Tetragonal Mn8Sn from first principles

Mn8Sn was derived from Cu8Sn (I4/mmm) by replacing Cu by Mn.

Method
Structure relaxed by r2SCAN in a DFT program. Relaxed separately: the hybrid HSE06, PBEsol and the machine-learned potential PET-OMat-S.

Computing times, on virtual CPUs of a shared AMD EPYC server
Method | k-points | One run
r2SCAN | 10×10×10 | 75 s on 1 CPU
PBEsol | 10×10×10 | 42 s on 1 CPU
r2SCAN (second run) | 10×10×10 | 48 s on 1 CPU
HSE06 | 10×10×10 | 2.9 min on 16 CPUs
PET-OMat-S | n/a | under 1 s on 1 CPU
One run is the wall time to compute the 9-atom cell from scratch, at fixed geometry with those k-points, plus any analysis of its bands, orbitals and charges, which differs between methods.

The properties listed below are for a state with no moment on Mn. The formation energy's elemental references include antiferromagnetic fcc Mn. HSE06 tends to make a metal's bands too wide and its moments too large, so a GGA is often nearer to measurement. The density of states is a broadened average over interpolated bands, and can be 20% or more from the value at the Fermi level itself.

Structure
data_Mn8Sn
_symmetry_space_group_name_H-M 'I4/mmm'
_symmetry_Int_Tables_number 139
_cell_length_a 7.618
_cell_length_b 7.618
_cell_length_c 3.584
_cell_angle_alpha 90
_cell_angle_beta 90
_cell_angle_gamma 90
loop_
_atom_site_label
_atom_site_fract_x
_atom_site_fract_y
_atom_site_fract_z
Mn1 0.3139 0.3139 0
Mn2 0 0.3498 0
Sn1 0 0 0

Properties
Property | r2SCAN | HSE06 | PBEsol | PET-OMat-S
Formation energy (eV/atom) | 0.521 | n/a | 0.044 | 0.054
Volume per atom (Å³) | 11.55 | 11.30 | 11.43 | 11.89
Bulk modulus (GPa) | 247 | n/a | 249 | 198
Density of states at E_F (states/eV per atom) | 1.00 | 0.45 | 1.14 | n/a
Shear modulus (GPa) | 114 | n/a | 113 | 78
Debye temperature from elasticity (K) | 526 | n/a | 524 | 439
Highest phonon at Γ (cm⁻¹) | n/a | n/a | 330 | 313

It has no band gap in r2SCAN, and the states at the Fermi level are mainly Mn d. It has none in HSE06 either.

Stability
At 0 K, PBEsol finds no imaginary vibration at the zone centre. In r2SCAN it is unstable against its elements.